Relaxed structures from a DFT study of Cd on Mg's site in MgO (Fm-3m)

They can include metastable forms and reference structures, such as a clean host or a free molecule. Learned potentials proposed many of the starting structures, and made any amorphous part.

A periodic cell (CdMg38O39), relaxed in r2SCAN:
78
Lattice="-6.306 4.204 6.306 -6.306 -6.306 4.204 6.306 4.204 6.306" pbc="T T T"
O -2.098 -2.101 2.093
Mg -2.12 -0.001 2.115
O 0.001 0 2.224
Mg -4.183 -4.19 4.198
O -4.196 -2.095 4.195
Mg -2.102 -2.097 4.198
Mg -4.202 -0.001 4.206
O -2.108 0.003 4.209
Mg 0.002 0.004 4.233
O -4.205 2.104 4.203
Mg -2.098 2.101 4.204
O 0.001 2.111 4.209
Mg 2.1 2.101 4.204
Mg -6.305 -4.189 6.317
O -4.206 -4.21 6.298
O -6.305 -2.099 6.303
Mg -4.202 -2.104 6.295
O -2.109 -2.109 6.292
Mg -6.306 -0.035 6.309
O -4.195 -0.011 6.306
Mg -2.102 -0.009 6.302
O 0.001 0.001 6.296
O -6.304 1.975 6.304
Mg -4.184 2.083 6.303
O -2.089 2.089 6.304
Mg 0.001 2.098 6.301
O 2.092 2.089 6.305
Mg -2.066 4.202 6.302
O -8.395 -2.108 8.393
Mg -6.305 -2.104 8.4
O -4.214 -2.107 8.393
Mg -2.119 -2.106 8.387
Mg -8.404 -0.006 8.404
O -6.306 -0.011 8.415
Mg -4.208 -0.005 8.404
O -2.1 -0.006 8.408
Mg 0 0.013 8.386
Mg -6.304 2.085 8.421
O -4.205 2.104 8.4
Mg -2.098 2.104 8.403
O 0.002 2.11 8.392
Mg 2.1 2.104 8.403
Mg -4.184 4.204 8.421
O -2.089 4.206 8.414
Mg 0.001 4.202 8.407
O 2.092 4.205 8.414
O -10.382 -2.104 10.506
O -6.305 -2.103 10.505
Mg -4.239 -2.104 10.506
O -2.229 -2.105 10.504
O -8.394 0.009 10.503
Mg -6.304 0.002 10.506
O -4.213 0.008 10.502
Mg -2.119 0.016 10.504
O 0.001 0.124 10.504
O -6.306 2.098 10.511
Mg -4.204 2.107 10.505
O -2.11 2.111 10.501
Mg 0 2.133 10.498
O -4.194 4.208 10.515
Mg -2.101 4.204 10.512
O 0.001 4.196 10.504
O -2.098 6.309 10.509
Mg 0.001 6.287 10.49
Mg -8.404 -0.002 12.604
O -6.305 -0.013 12.598
Mg -4.207 -0.002 12.604
O -2.099 -0.007 12.604
Mg -6.304 2.093 12.574
O -4.194 2.095 12.598
Mg -2.102 2.099 12.601
Mg -4.202 4.195 12.609
O -2.109 4.193 12.613
Mg -2.12 6.288 12.608
Cd 0.002 8.405 12.608
O -6.305 2.098 14.584
Mg -4.184 2.098 14.693
O -4.206 4.198 14.714

A periodic cell (CdMg38O39, charge +2, atomic moments summing to 1.8 μB), relaxed in r2SCAN:
78
Lattice="-6.306 4.204 6.306 -6.306 -6.306 4.204 6.306 4.204 6.306" pbc="T T T"
O -2.09 -2.094 2.085
Mg -2.147 0 2.143
O 0.001 0.003 2.166
Mg -4.158 -4.162 4.198
O -4.206 -2.095 4.198
Mg -2.103 -2.1 4.195
Mg -4.201 0.004 4.203
O -2.099 0.001 4.208
O -4.213 2.111 4.21
Mg -2.1 2.099 4.204
O 0.001 2.096 4.21
Mg 2.102 2.098 4.204
Mg 0.001 0.003 4.257
Mg -6.306 -4.168 6.345
O -4.213 -4.217 6.291
O -6.305 -2.111 6.297
Mg -4.202 -2.11 6.297
O -2.099 -2.106 6.294
Mg -6.305 -0.057 6.304
O -4.205 -0.011 6.302
Mg -2.101 -0.006 6.306
O 0.002 -0.005 6.31
O -6.305 2.03 6.306
Mg -4.16 2.057 6.303
O -2.094 2.101 6.307
Mg 0.001 2.101 6.308
O 2.094 2.101 6.307
O -4.135 4.202 6.302
O -8.399 -2.109 8.405
Mg -6.304 -2.11 8.4
O -4.21 -2.109 8.405
Mg -2.146 -2.106 8.359
Mg -8.407 -0.006 8.401
O -6.305 -0.012 8.396
Mg -4.204 -0.007 8.401
O -2.092 -0.012 8.415
Mg 0 0.041 8.366
Mg -6.304 2.057 8.441
O -4.211 2.11 8.392
Mg -2.1 2.104 8.406
O 0.002 2.111 8.411
Mg 2.103 2.105 8.406
Mg -4.158 4.203 8.448
O -2.093 4.207 8.402
Mg 0.001 4.209 8.407
O 2.095 4.207 8.402
Mg -8.349 -2.104 10.506
O -6.306 -2.104 10.506
Mg -4.262 -2.104 10.505
O -2.17 -2.104 10.506
O -8.398 -0.003 10.5
Mg -6.304 -0.002 10.5
O -4.21 -0.003 10.5
Mg -2.144 0.041 10.504
O 0.001 0.068 10.501
O -6.305 2.104 10.497
Mg -4.202 2.104 10.501
O -2.099 2.108 10.504
Mg 0.001 2.156 10.503
O -4.204 4.204 10.514
Mg -2.102 4.208 10.51
O 0.002 4.21 10.51
O -2.091 6.315 10.516
Mg 0.002 6.267 10.462
Mg -8.406 -0.001 12.604
O -6.305 0.003 12.597
Mg -4.204 -0.001 12.603
O -2.092 -0.013 12.597
Mg -6.304 2.096 12.55
O -4.204 2.098 12.599
Mg -2.102 2.094 12.603
Mg -4.202 4.198 12.612
O -2.098 4.193 12.609
Mg -2.146 6.261 12.609
O -6.305 2.096 14.641
Mg -4.157 2.099 14.665
O -4.213 4.192 14.722
Cd -6.306 2.1 16.812

A periodic cell (CdMg38O39, charge -2), relaxed in r2SCAN:
78
Lattice="-6.306 4.204 6.306 -6.306 -6.306 4.204 6.306 4.204 6.306" pbc="T T T"
O -2.11 -2.109 2.101
Mg -2.095 0.001 2.089
O 0.001 0.002 2.37
Mg -4.208 -4.214 4.196
O -4.184 -2.078 4.192
Mg -2.106 -2.092 4.19
Mg -4.198 0.007 4.211
O -2.121 0.006 4.225
O -4.194 2.096 4.195
Mg -2.097 2.101 4.206
O 0.001 2.129 4.225
Mg 2.098 2.1 4.206
Mg 0.002 0.012 4.281
Mg -6.306 -4.218 6.287
O -4.195 -4.201 6.307
O -6.305 -2.1 6.315
Mg -4.199 -2.112 6.29
O -2.121 -2.112 6.276
Mg -6.305 -0.084 6.315
O -4.183 -0.027 6.309
Mg -2.105 -0.014 6.311
O 0.001 0.011 6.298
O -6.305 1.824 6.306
Mg -4.209 2.109 6.305
O -2.073 2.074 6.306
Mg 0.002 2.089 6.309
O 2.077 2.075 6.306
O -8.379 -2.107 8.378
Mg -6.304 -2.111 8.392
O -4.229 -2.108 8.378
Mg -2.094 -2.107 8.412
Mg -8.403 -0.008 8.404
O -6.306 -0.028 8.432
Mg -4.208 -0.008 8.404
O -2.11 0.003 8.4
Mg 0 -0.016 8.417
Mg -6.305 2.114 8.389
O -4.195 2.095 8.408
Mg -2.097 2.106 8.403
O 0.001 2.127 8.375
Mg 2.099 2.106 8.403
Mg -4.209 4.205 8.395
O -2.074 4.205 8.429
Mg 0.002 4.21 8.414
O 2.077 4.206 8.428
O -10.233 -2.104 10.506
Mg -8.324 -2.104 10.506
O -6.306 -2.104 10.505
Mg -4.287 -2.104 10.505
O -2.378 -2.104 10.505
O -8.379 0.024 10.502
Mg -6.304 0.01 10.498
O -4.229 0.023 10.502
Mg -2.094 -0.009 10.502
O 0.002 0.274 10.5
O -6.306 2.087 10.508
Mg -4.2 2.112 10.497
O -2.122 2.126 10.498
Mg 0 2.182 10.491
O -4.182 4.21 10.531
Mg -2.105 4.211 10.517
O 0.001 4.198 10.491
O -2.11 6.3 10.501
Mg 0.001 6.316 10.52
Mg -6.304 2.086 12.526
Mg -8.403 -0.002 12.602
O -6.306 -0.031 12.582
Mg -4.209 -0.002 12.602
O -2.11 0.002 12.613
O -4.182 2.093 12.583
Mg -2.105 2.091 12.596
Mg -4.199 4.19 12.617
O -2.122 4.176 12.615
Mg -2.094 6.312 12.611
Cd 0.002 8.406 12.608
O -6.304 2.095 14.437
Mg -4.208 2.097 14.719
O -4.195 4.207 14.706

A periodic cell (CdMg38O39, charge -1, atomic moments summing to 0.7 μB), relaxed in r2SCAN:
78
Lattice="-6.306 4.204 6.306 -6.306 -6.306 4.204 6.306 4.204 6.306" pbc="T T T"
O -2.104 -2.107 2.098
Mg -2.11 -0.002 2.106
O 0.002 -0.002 2.292
Mg -4.193 -4.199 4.197
O -4.187 -2.088 4.194
Mg -2.101 -2.097 4.196
Mg -4.201 0 4.208
O -2.115 0.002 4.217
O -4.198 2.098 4.198
Mg -2.095 2.099 4.204
O 0.002 2.118 4.216
Mg 2.099 2.099 4.204
Mg 0.002 0.007 4.253
Mg -6.303 -4.202 6.307
O -4.197 -4.208 6.302
O -6.304 -2.099 6.31
Mg -4.2 -2.11 6.294
O -2.114 -2.111 6.285
Mg -6.304 -0.056 6.312
O -4.188 -0.021 6.307
Mg -2.102 -0.011 6.306
O 0.002 0.004 6.296
O -6.304 1.903 6.303
Mg -4.192 2.089 6.303
O -2.081 2.082 6.305
Mg 0.003 2.094 6.304
O 2.086 2.081 6.304
Cd -6.304 4.2 6.303
O -4.003 4.2 6.301
Mg -2.043 4.201 6.301
O 0.003 4.201 6.302
Mg 2.048 4.2 6.301
O 4.009 4.199 6.301
O -8.388 -2.108 8.386
Mg -6.304 -2.109 8.399
O -4.221 -2.108 8.386
Mg -2.111 -2.107 8.396
Mg -8.4 -0.008 8.404
O -6.302 -0.021 8.424
Mg -4.205 -0.009 8.404
O -2.102 -0.002 8.403
Mg 0.003 0.002 8.399
Mg -6.304 2.092 8.408
O -4.198 2.097 8.405
Mg -2.095 2.103 8.403
O 0.002 2.116 8.384
Mg 2.099 2.103 8.403
Mg -4.192 4.202 8.411
O -2.083 4.203 8.42
Mg 0.001 4.203 8.409
O 2.086 4.203 8.421
O -8.389 0.014 10.502
Mg -6.305 0.002 10.505
O -4.221 0.014 10.503
Mg -2.111 0.003 10.503
O 0.001 0.191 10.503
O -6.303 2.091 10.51
Mg -4.2 2.106 10.502
O -2.114 2.114 10.501
Mg 0.002 2.15 10.495
O -4.188 4.205 10.522
Mg -2.101 4.204 10.514
O 0.002 4.193 10.498
O -2.104 6.301 10.504
Mg 0.002 6.296 10.501
Mg -8.4 -0.004 12.602
O -6.303 -0.023 12.593
Mg -4.206 -0.004 12.603
O -2.104 -0.003 12.608
Mg -6.304 2.089 12.555
O -4.188 2.093 12.591
Mg -2.101 2.094 12.6
Mg -4.201 4.193 12.611
O -2.115 4.183 12.613
Mg -2.11 6.293 12.61
O -6.304 2.096 14.515
Mg -4.192 2.097 14.702
O -4.197 4.201 14.709

A periodic cell (CdMg38O39, charge +1, atomic moments summing to 0.9 μB), relaxed in r2SCAN:
78
Lattice="-6.306 4.204 6.306 -6.306 -6.306 4.204 6.306 4.204 6.306" pbc="T T T"
O -2.095 -2.099 2.09
Mg -2.127 -0.002 2.128
O 0.002 0.001 2.207
Mg -4.173 -4.181 4.2
O -4.201 -2.098 4.196
Mg -2.1 -2.1 4.197
Mg -4.201 0 4.205
O -2.106 0 4.208
Mg 0.002 0.001 4.237
O -4.208 2.105 4.208
Mg -2.099 2.099 4.202
O 0.003 2.105 4.208
Mg 2.104 2.1 4.203
Mg -6.304 -4.185 6.331
O -4.208 -4.214 6.296
O -6.304 -2.109 6.299
Mg -4.202 -2.11 6.296
O -2.105 -2.109 6.29
Mg -6.304 -0.048 6.307
O -4.202 -0.011 6.304
Mg -2.1 -0.009 6.301
O 0.002 -0.003 6.301
O -6.304 2.009 6.307
Mg -4.172 2.071 6.304
O -2.092 2.095 6.305
Mg 0.002 2.095 6.301
O 2.097 2.095 6.305
Cd -6.305 4.2 6.305
O -4.11 4.2 6.303
Mg -2.055 4.2 6.301
O 0.002 4.2 6.301
Mg 2.06 4.2 6.302
O 4.113 4.2 6.302
O -8.398 -2.108 8.401
Mg -6.304 -2.107 8.401
O -4.209 -2.107 8.4
Mg -2.125 -2.106 8.371
Mg -8.406 -0.007 8.403
O -6.305 -0.009 8.405
Mg -4.204 -0.005 8.403
O -2.095 -0.011 8.41
Mg 0.001 0.017 8.374
Mg -6.303 2.077 8.433
O -4.207 2.106 8.397
Mg -2.098 2.101 8.403
O 0.001 2.104 8.404
Mg 2.102 2.1 8.403
Mg -4.175 4.202 8.435
O -2.092 4.203 8.406
Mg 0.003 4.202 8.405
O 2.097 4.202 8.407
O -8.398 -0.001 10.502
Mg -6.303 -0.002 10.505
O -4.209 0 10.501
Mg -2.13 0.024 10.505
O 0.002 0.086 10.502
O -6.304 2.096 10.504
Mg -4.202 2.104 10.504
O -2.1 2.106 10.502
Mg 0.003 2.141 10.501
O -4.196 4.204 10.515
Mg -2.1 4.206 10.511
O 0.003 4.203 10.509
O -2.094 6.31 10.514
Mg 0.003 6.281 10.477
Mg -8.405 -0.004 12.605
O -6.305 -0.009 12.599
Mg -4.204 -0.004 12.604
O -2.094 -0.011 12.601
Mg -6.303 2.093 12.564
O -4.197 2.094 12.597
Mg -2.101 2.093 12.603
Mg -4.203 4.194 12.609
O -2.1 4.192 12.61
Mg -2.129 6.274 12.61
O -6.304 2.095 14.608
Mg -4.176 2.096 14.677
O -4.208 4.193 14.718

A periodic cell (CdMg38O39, charge +2, net moment 2 μB), relaxed in HSE06:
78
Lattice="-6.306 4.204 6.306 -6.306 -6.306 4.204 6.306 4.204 6.306" pbc="T T T"
O -2.091 -2.094 2.086
Mg -2.15 -0.001 2.144
O 0.001 -0.002 2.13
Mg -4.154 -4.16 4.199
O -4.209 -2.099 4.199
Mg -2.103 -2.1 4.196
Mg -4.202 0.003 4.204
O -2.095 0 4.204
O -4.212 2.112 4.21
Mg -2.099 2.1 4.204
O 0.001 2.09 4.205
Mg 2.101 2.1 4.204
Mg 0.002 0.002 4.266
Mg -6.306 -4.168 6.35
O -4.212 -4.218 6.291
O -6.304 -2.119 6.294
Mg -4.202 -2.109 6.297
O -2.095 -2.106 6.297
Mg -6.305 -0.068 6.306
O -4.208 -0.007 6.302
Mg -2.101 -0.006 6.305
O 0.001 -0.009 6.318
O -6.305 2.068 6.301
Mg -4.156 2.055 6.302
O -2.098 2.104 6.306
Mg 0 2.103 6.305
O 2.099 2.104 6.307
O 4.173 4.202 6.302
O -8.403 -2.108 8.408
Mg -6.304 -2.108 8.406
O -4.206 -2.109 8.407
Mg -2.149 -2.105 8.357
Mg -8.406 -0.006 8.403
O -6.306 -0.007 8.392
Mg -4.206 -0.006 8.403
O -2.093 -0.012 8.415
Mg 0 0.046 8.366
Mg -6.304 2.053 8.441
O -4.21 2.11 8.392
Mg -2.098 2.104 8.404
O 0.002 2.106 8.415
Mg 2.102 2.104 8.405
O -2.098 4.207 8.4
Mg 0.001 4.206 8.401
O 2.099 4.207 8.399
Mg -4.156 4.203 8.45
O -10.478 -2.104 10.506
Mg -8.342 -2.104 10.506
O -6.306 -2.104 10.506
Mg -4.269 -2.104 10.505
O -8.402 -0.006 10.501
Mg -6.304 -0.005 10.502
O -4.205 -0.006 10.501
Mg -2.148 0.044 10.505
O 0.002 0.03 10.506
O -6.306 2.108 10.489
Mg -4.203 2.104 10.502
O -2.097 2.105 10.505
Mg 0 2.166 10.501
O -4.207 4.204 10.51
Mg -2.101 4.207 10.51
O 0.002 4.218 10.513
O -2.092 6.316 10.516
Mg 0.001 6.266 10.457
Mg -6.304 2.097 12.54
Mg -8.405 -0.002 12.604
O -6.305 0.008 12.602
Mg -4.205 -0.002 12.603
O -2.093 -0.014 12.597
O -4.207 2.098 12.603
Mg -2.1 2.096 12.603
Mg -4.202 4.198 12.611
O -2.095 4.197 12.609
Mg -2.15 6.258 12.608
O -6.304 2.1 14.677
Mg -4.154 2.099 14.663
O -4.213 4.192 14.721
Cd -6.306 2.1 16.812

A periodic cell (CdMg38O39), relaxed in HSE06:
78
Lattice="-6.306 4.204 6.306 -6.306 -6.306 4.204 6.306 4.204 6.306" pbc="T T T"
O -2.099 -2.1 2.094
Mg -2.121 0 2.116
O 0.001 -0.001 2.216
Mg -4.183 -4.188 4.198
O -4.194 -2.095 4.196
Mg -2.101 -2.098 4.199
Mg -4.203 -0.002 4.205
O -2.11 0.002 4.209
Mg 0.001 0.004 4.229
O -4.205 2.104 4.204
Mg -2.097 2.1 4.204
O 0.001 2.112 4.208
Mg 2.099 2.1 4.204
Mg -6.305 -4.189 6.318
O -4.205 -4.21 6.297
O -6.305 -2.099 6.306
Mg -4.203 -2.104 6.296
O -2.11 -2.108 6.292
Mg -6.305 -0.031 6.308
O -4.194 -0.011 6.306
Mg -2.101 -0.008 6.302
O 0.001 0.002 6.296
O -6.305 1.981 6.302
Mg -4.183 2.082 6.303
O -2.091 2.09 6.305
Mg 0.001 2.099 6.301
O 2.092 2.09 6.305
O -8.396 -2.107 8.393
Mg -6.305 -2.103 8.403
O -4.213 -2.107 8.393
Mg -2.121 -2.106 8.386
Mg -8.403 -0.006 8.404
O -6.305 -0.01 8.415
Mg -4.207 -0.006 8.404
O -2.099 -0.006 8.407
Mg 0.001 0.015 8.386
Mg -6.305 2.084 8.421
O -4.205 2.104 8.4
Mg -2.097 2.104 8.403
O 0.001 2.109 8.392
Mg 2.099 2.104 8.403
Mg -4.183 4.204 8.421
O -2.09 4.205 8.414
Mg 0.001 4.201 8.405
O 2.093 4.205 8.414
O -10.389 -2.104 10.505
Mg -8.376 -2.104 10.506
O -6.305 -2.104 10.506
Mg -4.235 -2.104 10.506
O -2.221 -2.104 10.505
O -8.396 0.009 10.502
Mg -6.305 -0.001 10.507
O -4.213 0.008 10.502
Mg -2.12 0.016 10.504
O 0.001 0.117 10.505
O -6.305 2.096 10.511
Mg -4.203 2.106 10.505
O -2.111 2.109 10.502
Mg 0.001 2.13 10.499
O -4.193 4.206 10.515
Mg -2.1 4.202 10.511
O 0.001 4.197 10.501
O -2.099 6.308 10.509
Mg 0.001 6.287 10.489
Mg -8.403 -0.002 12.603
O -6.305 -0.013 12.599
Mg -4.207 -0.002 12.604
O -2.099 -0.006 12.604
Mg -6.305 2.094 12.578
O -4.193 2.096 12.598
Mg -2.1 2.1 12.602
Mg -4.203 4.197 12.608
O -2.11 4.193 12.612
Mg -2.121 6.286 12.609
O -6.305 2.099 14.591
Mg -4.183 2.098 14.692
O -4.205 4.198 14.713
Cd -6.305 2.1 16.812

A periodic cell (CdMg38O39, charge -1, net moment 1 μB), relaxed in HSE06:
78
Lattice="-6.306 4.204 6.306 -6.306 -6.306 4.204 6.306 4.204 6.306" pbc="T T T"
O -2.102 -2.106 2.098
Mg -2.11 -0.001 2.105
O 0.002 0.003 2.277
Mg -4.19 -4.2 4.197
O -4.188 -2.089 4.193
Mg -2.103 -2.096 4.195
Mg -4.2 0 4.209
O -2.115 0.003 4.217
Mg 0.003 0.008 4.24
O -4.198 2.096 4.2
Mg -2.096 2.099 4.203
O 0.003 2.124 4.215
Mg 2.102 2.099 4.203
Mg -6.305 -4.197 6.303
O -4.2 -4.206 6.302
O -6.304 -2.092 6.31
Mg -4.2 -2.109 6.292
O -2.115 -2.113 6.283
Mg -6.303 -0.047 6.313
O -4.186 -0.02 6.308
Mg -2.101 -0.014 6.306
O 0.003 0.004 6.286
O -6.305 1.915 6.308
Mg -4.192 2.091 6.305
O -2.08 2.078 6.303
Mg 0.001 2.09 6.302
O 2.083 2.079 6.304
O -4.018 4.201 6.301
Mg -2.054 4.199 6.302
O 0.001 4.2 6.301
Mg 2.056 4.2 6.302
O -8.385 -2.108 8.385
Mg -6.303 -2.104 8.395
O -4.221 -2.108 8.385
Mg -2.109 -2.109 8.396
Mg -8.405 -0.008 8.405
O -6.307 -0.018 8.427
Mg -4.208 -0.007 8.405
O -2.106 -0.004 8.403
Mg 0 -0.002 8.394
Mg -6.303 2.097 8.415
O -4.198 2.098 8.404
Mg -2.096 2.102 8.402
O 0.003 2.113 8.38
Mg 2.102 2.102 8.403
Mg -4.19 4.203 8.412
O -2.078 4.202 8.423
Mg 0.003 4.199 8.41
O 2.085 4.202 8.422
O -2.286 -2.104 10.505
O -8.383 0.015 10.504
Mg -6.302 0.003 10.504
O -4.22 0.015 10.504
Mg -2.109 0.006 10.503
O 0.004 0.181 10.499
O -6.305 2.089 10.523
Mg -4.201 2.108 10.501
O -2.116 2.117 10.498
Mg 0.002 2.142 10.494
O -4.186 4.207 10.524
Mg -2.102 4.205 10.515
O 0.002 4.187 10.496
O -2.102 6.301 10.506
Mg 0.003 6.293 10.503
Mg -8.404 -0.005 12.605
O -6.305 -0.03 12.591
Mg -4.206 -0.005 12.604
O -2.103 -0.003 12.608
Mg -6.303 2.085 12.569
O -4.186 2.091 12.589
Mg -2.102 2.095 12.598
Mg -4.199 4.19 12.612
O -2.114 4.184 12.614
Mg -2.111 6.296 12.611
Cd 0.002 8.405 12.608
O -6.303 2.093 14.531
Mg -4.191 2.095 14.702
O -4.202 4.201 14.709

A periodic cell (CdMg38O39, charge -2), relaxed in HSE06:
78
Lattice="-6.306 4.204 6.306 -6.306 -6.306 4.204 6.306 4.204 6.306" pbc="T T T"
O -2.11 -2.108 2.102
Mg -2.093 0.003 2.086
O 0.001 0.006 2.368
Mg -4.213 -4.216 4.195
O -4.178 -2.075 4.19
Mg -2.103 -2.091 4.19
Mg -4.199 0.009 4.214
O -2.125 0.006 4.227
O -4.194 2.096 4.195
Mg -2.095 2.101 4.205
O 0.002 2.138 4.227
Mg 2.098 2.101 4.204
Mg 0 0.019 4.273
Mg -6.303 -4.216 6.283
O -4.192 -4.202 6.305
O -6.305 -2.091 6.314
Mg -4.199 -2.115 6.288
O -2.124 -2.112 6.274
Mg -6.305 -0.077 6.322
O -4.18 -0.031 6.311
Mg -2.106 -0.015 6.312
O 0.001 0.009 6.288
O -6.306 1.826 6.311
Mg -4.212 2.11 6.305
O -2.073 2.071 6.305
Mg -0.001 2.085 6.307
O 2.072 2.07 6.304
O 3.928 4.202 6.301
O -8.38 -2.107 8.374
Mg -6.307 -2.108 8.389
O -4.234 -2.107 8.375
Mg -2.094 -2.108 8.415
Mg -8.4 -0.008 8.404
O -6.303 -0.028 8.44
Mg -4.207 -0.007 8.405
O -2.108 0.002 8.399
Mg 0.003 -0.02 8.415
Mg -6.305 2.119 8.393
O -4.194 2.097 8.406
Mg -2.095 2.106 8.402
O 0.002 2.127 8.367
Mg 2.098 2.106 8.402
Mg -4.212 4.206 8.392
O -2.073 4.206 8.432
Mg 0 4.206 8.418
O 2.074 4.205 8.434
O -10.23 -2.104 10.504
Mg -8.323 -2.104 10.505
O -6.303 -2.104 10.506
Mg -4.283 -2.104 10.506
O -8.38 0.028 10.502
Mg -6.307 0.013 10.501
O -4.234 0.028 10.502
Mg -2.094 -0.014 10.501
O 0 0.272 10.497
O -6.303 2.089 10.521
Mg -4.197 2.114 10.494
O -2.122 2.128 10.496
Mg 0.003 2.176 10.485
O -4.181 4.211 10.533
Mg -2.106 4.212 10.518
O 0.001 4.19 10.493
O -2.11 6.3 10.502
Mg 0.001 6.315 10.525
Mg -6.306 2.079 12.535
Mg -8.401 -0.003 12.602
O -6.303 -0.039 12.581
Mg -4.206 -0.003 12.602
O -2.108 0.003 12.611
O -4.181 2.092 12.579
Mg -2.106 2.09 12.594
Mg -4.198 4.189 12.618
O -2.124 4.174 12.616
Mg -2.094 6.315 12.612
O -6.306 2.092 14.44
Mg -4.212 2.096 14.72
O -4.192 4.206 14.706
Cd -6.306 2.101 16.812

A periodic cell (CdMg38O39, charge +1, net moment 1 μB), relaxed in HSE06:
78
Lattice="-6.306 4.204 6.306 -6.306 -6.306 4.204 6.306 4.204 6.306" pbc="T T T"
O -2.095 -2.1 2.093
Mg -2.115 -0.003 2.144
O 0.002 -0.003 2.222
Mg -4.166 -4.177 4.197
O -4.21 -2.103 4.196
Mg -2.102 -2.101 4.199
Mg -4.204 0.003 4.204
O -2.114 -0.001 4.218
Mg 0.002 0.004 4.234
O -4.209 2.107 4.207
Mg -2.101 2.101 4.203
O 0.002 2.112 4.214
Mg 2.105 2.101 4.203
Mg -6.304 -4.201 6.348
O -4.208 -4.217 6.294
O -6.304 -2.117 6.295
Mg -4.204 -2.112 6.298
O -2.114 -2.109 6.283
Mg -6.304 -0.054 6.309
O -4.211 -0.006 6.305
Mg -2.102 -0.008 6.301
O 0.002 0.004 6.288
O -6.304 2.052 6.308
Mg -4.165 2.068 6.304
O -2.098 2.1 6.305
Mg 0.002 2.099 6.301
O 2.102 2.101 6.305
O -4.143 4.2 6.302
Mg -2.053 4.2 6.301
O 0.002 4.2 6.301
Mg 2.058 4.2 6.302
O 4.147 4.2 6.301
O -8.403 -2.107 8.403
Mg -6.304 -2.107 8.404
O -4.204 -2.107 8.403
Mg -2.115 -2.106 8.356
Mg -8.404 -0.007 8.404
O -6.304 -0.005 8.4
Mg -4.204 -0.006 8.405
O -2.095 -0.009 8.408
Mg 0.002 0.007 8.351
O -4.207 2.104 8.399
Mg -2.098 2.101 8.403
O 0.002 2.1 8.407
Mg 2.102 2.101 8.403
O -2.098 4.202 8.404
Mg 0.002 4.202 8.403
O 2.101 4.201 8.404
Mg -6.304 2.088 8.456
Mg -4.187 4.201 8.45
O -8.404 -0.006 10.503
Mg -6.304 -0.004 10.507
O -4.204 -0.006 10.502
Mg -2.137 0.026 10.503
O 0.002 0.043 10.5
O -6.304 2.091 10.519
Mg -4.199 2.103 10.506
O -2.091 2.101 10.502
Mg 0.002 2.148 10.498
O -4.188 4.204 10.524
Mg -2.098 4.207 10.51
O 0.002 4.211 10.512
O -2.093 6.312 10.513
Mg 0.002 6.295 10.46
Mg -8.407 -0.006 12.604
O -6.304 -0.017 12.593
Mg -4.201 -0.006 12.604
O -2.093 -0.013 12.6
Mg -6.304 2.09 12.573
O -4.188 2.095 12.589
Mg -2.098 2.092 12.604
Mg -4.199 4.195 12.607
O -2.091 4.198 12.611
Mg -2.136 6.272 12.61
Cd 0.002 8.404 12.608
O -6.304 2.098 14.585
Mg -4.187 2.098 14.663
O -4.206 4.195 14.714

A periodic cell (CdMg38O39, charge +2, net moment 2 μB), relaxed in DD-RSH-CAM:
78
Lattice="-6.306 4.204 6.306 -6.306 -6.306 4.204 6.306 4.204 6.306" pbc="T T T"
O -2.092 -2.093 2.088
Mg -2.152 0 2.146
O 0.001 0.001 2.123
Mg -4.151 -4.157 4.197
O -4.208 -2.1 4.197
Mg -2.102 -2.098 4.198
Mg -4.202 0.001 4.206
O -2.096 0.002 4.203
O -4.211 2.11 4.211
Mg -2.098 2.101 4.204
O 0.001 2.093 4.202
Mg 2.099 2.101 4.204
Mg 0.002 0.005 4.271
Mg -6.306 -4.163 6.35
O -4.211 -4.216 6.291
O -6.304 -2.118 6.293
Mg -4.203 -2.106 6.295
O -2.096 -2.108 6.298
Mg -6.305 -0.072 6.309
O -4.207 -0.005 6.304
Mg -2.1 -0.008 6.303
O 0.001 -0.01 6.316
O -6.305 2.075 6.303
Mg -4.153 2.052 6.304
O -2.099 2.103 6.306
Mg 0.001 2.104 6.301
O 2.099 2.103 6.307
O -8.404 -2.108 8.407
Mg -6.304 -2.104 8.406
O -4.205 -2.108 8.406
Mg -2.151 -2.106 8.355
Mg -8.404 -0.006 8.404
O -6.306 -0.004 8.395
Mg -4.208 -0.007 8.404
O -2.094 -0.013 8.413
Mg 0 0.045 8.361
Mg -6.304 2.053 8.446
O -4.21 2.111 8.393
Mg -2.096 2.105 8.403
O 0.002 2.102 8.412
Mg 2.101 2.105 8.404
O -2.099 4.206 8.401
Mg 0.001 4.202 8.401
O 2.099 4.206 8.4
Mg -4.153 4.205 8.453
O -10.485 -2.104 10.506
Mg -8.335 -2.104 10.506
O -6.305 -2.104 10.506
Mg -4.275 -2.104 10.505
O -2.127 -2.104 10.506
O -8.403 -0.005 10.501
Mg -6.304 -0.005 10.506
O -4.205 -0.005 10.501
Mg -2.151 0.046 10.503
O 0.002 0.023 10.504
O -6.306 2.109 10.491
Mg -4.204 2.106 10.504
O -2.098 2.103 10.503
Mg 0 2.171 10.498
O -4.207 4.206 10.509
Mg -2.1 4.204 10.512
O 0.002 4.216 10.514
O -2.093 6.314 10.517
Mg 0.001 6.261 10.457
Mg -6.304 2.094 12.536
Mg -8.404 -0.003 12.603
O -6.305 0.006 12.606
Mg -4.207 -0.003 12.603
O -2.093 -0.012 12.596
O -4.206 2.096 12.604
Mg -2.1 2.098 12.601
Mg -4.203 4.196 12.609
O -2.096 4.199 12.61
Mg -2.152 6.256 12.61
O -6.304 2.098 14.684
Mg -4.151 2.098 14.661
O -4.212 4.191 14.72
Cd -6.306 2.1 16.812
